Relaxed structures: TiV2C2

Films of TiV2C2 with (010) faces were cut to different thicknesses. Each has the bulk's composition, and bare surfaces. Indices refer to the conventional cell of the ordered crystal (Immm). The in-plane lattice was held at the bulk's, and all atoms relaxed.

The (010) surface of TiV2C2 (Immm), 4.0 Å film, relaxed in r2SCAN:
10
Lattice="9.2015 0 0 0 2.997 0 0 0 14.9956" pbc="T T F"
C 3.029 0 6.365
C 6.172 0 6.365
V 1.778 1.498 6.587
Ti 4.601 1.498 6.614
V 7.423 1.498 6.587
Ti 0 0 8.382
V 2.823 0 8.409
V 6.379 0 8.409
C 1.571 1.498 8.631
C 7.63 1.498 8.631

The (010) surface of TiV2C2 (Immm), 4.0 Å film, relaxed in PBEsol:
10
Lattice="9.1154 0 0 0 2.9761 0 0 0 14.9956" pbc="T T F"
C 2.999 0 6.375
C 6.117 0 6.375
V 1.742 1.488 6.591
Ti 4.558 1.488 6.624
V 7.374 1.488 6.591
Ti 0 0 8.372
V 2.816 0 8.405
V 6.299 0 8.405
C 1.559 1.488 8.621
C 7.556 1.488 8.621

The (010) surface of TiV2C2 (Immm), 6.0 Å film, relaxed in r2SCAN:
15
Lattice="9.2015 0 0 0 2.997 0 0 0 16.9912" pbc="T T F"
C 3.039 0 6.379
C 6.162 0 6.379
V 1.798 1.498 6.589
V 7.404 1.498 6.589
Ti 4.601 1.498 6.674
Ti 0 0 8.496
V 2.942 0 8.496
V 6.259 0 8.496
C 1.559 1.498 8.496
C 7.643 1.498 8.496
Ti 4.601 1.498 10.317
V 1.798 1.498 10.403
V 7.404 1.498 10.403
C 3.039 0 10.612
C 6.162 0 10.612

The (010) surface of TiV2C2 (Immm), 6.0 Å film, relaxed in PBEsol:
15
Lattice="9.1154 0 0 0 2.9761 0 0 0 16.9912" pbc="T T F"
C 3.015 0 6.392
C 6.101 0 6.392
V 1.764 1.488 6.594
V 7.351 1.488 6.594
Ti 4.558 1.488 6.686
Ti 0 0 8.496
V 2.915 0 8.496
V 6.2 0 8.496
C 1.542 1.488 8.496
C 7.573 1.488 8.496
Ti 4.558 1.488 10.305
V 1.764 1.488 10.397
V 7.351 1.488 10.397
C 3.015 0 10.6
C 6.101 0 10.6

The (010) surface of TiV2C2 (Immm), 8.0 Å film, relaxed in r2SCAN:
20
Lattice="9.2015 0 0 0 2.997 0 0 0 18.9868" pbc="T T F"
C 3.037 0 6.394
C 6.165 0 6.394
V 1.785 1.498 6.577
V 7.417 1.498 6.577
Ti 4.601 1.498 6.689
V 2.908 0 8.527
V 6.293 0 8.527
C 1.534 1.498 8.477
C 7.667 1.498 8.477
Ti 0 0 8.561
Ti 4.601 1.498 10.425
C 3.066 0 10.51
C 6.135 0 10.51
V 1.692 1.498 10.46
V 7.509 1.498 10.46
Ti 0 0 12.298
V 2.816 0 12.41
V 6.385 0 12.41
C 1.564 1.498 12.593
C 7.638 1.498 12.593

The (010) surface of TiV2C2 (Immm), 8.0 Å film, relaxed in PBEsol:
20
Lattice="9.1154 0 0 0 2.9761 0 0 0 18.9868" pbc="T T F"
C 3.011 0 6.407
C 6.105 0 6.407
V 1.752 1.488 6.588
V 7.363 1.488 6.588
Ti 4.558 1.488 6.7
V 2.885 0 8.526
V 6.231 0 8.526
C 1.52 1.488 8.486
C 7.596 1.488 8.486
Ti 0 0 8.566
Ti 4.558 1.488 10.421
C 3.038 0 10.501
C 6.077 0 10.501
V 1.673 1.488 10.461
V 7.442 1.488 10.461
Ti 0 0 12.287
V 2.805 0 12.398
V 6.31 0 12.398
C 1.547 1.488 12.579
C 7.568 1.488 12.579
